Relaxed structures: Ge7Si3

In Ge7Si3, one Si atom in 9 (site 2 of 3) was replaced by Al or Ga. All runs used one cell of 30 atoms, in which the atoms and the lattice relaxed.

Ge7Si3 (Cm), relaxed in PBE (GPAW):
{"group": "Cm", "cell": {"a": 6.95, "b": 4.015, "c": 16.498, "beta": 98.04}, "sites": [["Ge", "2a", 0.0005, 0, 0.0014], ["Ge", "2a", 0.0481, 0.5, 0.6446], ["Ge", "2a", 0.0991, 0.5, 0.7972], ["Ge", "2a", 0.25, 0.5, 0.2504], ["Ge", "2a", 0.3013, 0.5, 0.4033], ["Ge", "2a", 0.3512, 0, 0.0537], ["Ge", "2a", 0.4499, 0.5, 0.8493], ["Si", "2a", 0.1507, 0, 0.4517], ["Si", "2a", 0.1987, 0, 0.5962], ["Si", "2a", 0.4005, 0, 0.2022]]}

Al substituting for Si (site 2 of 3) in Ge7Si3 (Cm), 1 in 9, relaxed in PBE (GPAW):
30
Lattice="-0.003 -6.9822 0.0003 -6.0423 3.4885 -0.0006 2.0127 -1.162 -16.3267" pbc="T T T"
Ge -0.006 -4.656 -16.293
Ge -2.016 -1.161 -16.293
Ge -4.027 2.325 -16.309
Ge -4.03 -2.335 -15.451
Ge 0.004 -2.325 -15.451
Ge -2.019 1.166 -15.443
Si -4.032 -2.338 -13.02
Si 0.006 -2.321 -13.02
Si -2.025 1.169 -13.014
Ge -2.001 -3.482 -12.234
Ge -4.03 -0.02 -12.234
Ge -0.015 0.008 -12.233
Ge -1.982 -3.47 -9.733
Ge -4.031 -0.042 -9.733
Ge -0.037 0.022 -9.733
Si -0.002 -4.655 -8.998
Si -2.014 -1.164 -8.998
Al -4.027 2.325 -8.983
Si -0.004 -4.654 -6.611
Si -2.016 -1.163 -6.611
Si -4.031 2.327 -6.532
Ge -4.031 -2.325 -5.804
Ge -0.005 -2.329 -5.804
Ge -2.013 1.162 -5.805
Ge -4.03 -2.317 -3.306
Ge -0.012 -2.334 -3.305
Ge -2.008 1.159 -3.307
Ge -2.022 -3.496 -2.458
Ge -4.029 0.005 -2.458
Ge 0.007 -0.004 -2.468

Ga substituting for Si (site 2 of 3) in Ge7Si3 (Cm), 1 in 9, relaxed in PBE (GPAW):
30
Lattice="-0.003 -6.9775 0.0003 -6.0381 3.4861 -0.0006 2.0114 -1.1613 -16.3227" pbc="T T T"
Ge -0.005 -4.653 -16.289
Ge -2.015 -1.16 -16.29
Ge -4.024 2.323 -16.304
Ge -4.027 -2.333 -15.447
Ge 0.004 -2.323 -15.447
Ge -2.017 1.165 -15.439
Si -4.029 -2.336 -13.016
Si 0.005 -2.32 -13.015
Si -2.022 1.168 -13.01
Ge -2.002 -3.481 -12.23
Ge -4.027 -0.017 -12.23
Ge -0.012 0.007 -12.229
Ge -1.989 -3.473 -9.73
Ge -4.028 -0.032 -9.73
Ge -0.028 0.016 -9.73
Si -0.002 -4.652 -8.992
Si -2.013 -1.164 -8.992
Ga -4.024 2.323 -8.98
Si -0.004 -4.651 -6.607
Si -2.015 -1.163 -6.608
Si -4.028 2.326 -6.543
Ge -4.028 -2.326 -5.805
Ge -0.002 -2.326 -5.804
Ge -2.014 1.163 -5.805
Ge -4.027 -2.316 -3.306
Ge -0.011 -2.331 -3.306
Ge -2.007 1.159 -3.307
Ge -2.02 -3.493 -2.458
Ge -4.026 0.005 -2.458
Ge 0.006 -0.003 -2.467
